Relaxed structures: Ti3W3Sb2

In Ti3W3Sb2, every Ti atom was replaced by Zr or Hf. Each began in the structure of Ti3W3Sb2, and the atoms and the lattice relaxed within its symmetry.

Hf3W3Sb2 (R32), held on the lattice of Ti3W3Sb2, relaxed in PBEsol (VASP):
{"group": "R32", "cell": {"a": 7.19, "c": 8.798}, "sites": [["Hf", "9e", 0, 0.7465, 0.5], ["Sb", "6c", 0, 0, 0.2523], ["W", "9d", 0, 0.2474, 0]]}
